Computed properties of RbLiH2O2 (Amm2)

This crystal was derived from NaLiH2O2 (Amm2; itself made from NaOH by substitution) by replacing Na by Rb.

The geometry is from PBE+D3(BJ) (VASP, 520 eV cutoff) under symmetry constraints. Single-point runs followed with the hybrid HSE06@PBE (GPAW).

Computing times, on virtual CPUs of a shared server
Method | k-points | One run
PBE+D3(BJ) (VASP) | 10×11×11 | not given
HSE06@PBE (GPAW) | 6×6×6 | 9.2 min on 6 CPUs
One run is the wall time to compute the 6-atom cell from scratch, at fixed geometry with those k-points, plus any analysis of its bands, orbitals and charges, which differs between methods.

The cell's proportions changed by 28% as it relaxed. A machine-learned potential finds that this structure, once disturbed, distorts and gains at least 171 meV per atom.

data_RbLiH2O2
_symmetry_space_group_name_H-M 'Amm2'
_symmetry_Int_Tables_number 38
_cell_length_a 3.867
_cell_length_b 4.031
_cell_length_c 10.576
_cell_angle_alpha 90
_cell_angle_beta 90
_cell_angle_gamma 90
loop_
_atom_site_label
_atom_site_fract_x
_atom_site_fract_y
_atom_site_fract_z
H1 0 0 0.9434
H2 0.5 0 0.0301
Li1 0 0 0.6839
O1 0.5 0 0.1217
O2 0 0 0.8516
Rb1 0.5 0 0.3693

Rb has 2 H at 2.64 and 5 O at 2.62 to 2.80 Å.

Band gap (eV): PBE+D3(BJ) gives 3.05, HSE06@PBE gives 4.67
Formation energy (eV/atom): PBE+D3(BJ) gives −1.280
Volume per atom (Å³): PBE+D3(BJ) gives 13.74
Harmonic-mean electron mass (m_e): PBE+D3(BJ) gives 0.533

In PBE+D3(BJ) the gap is direct; the valence edge is mainly O p.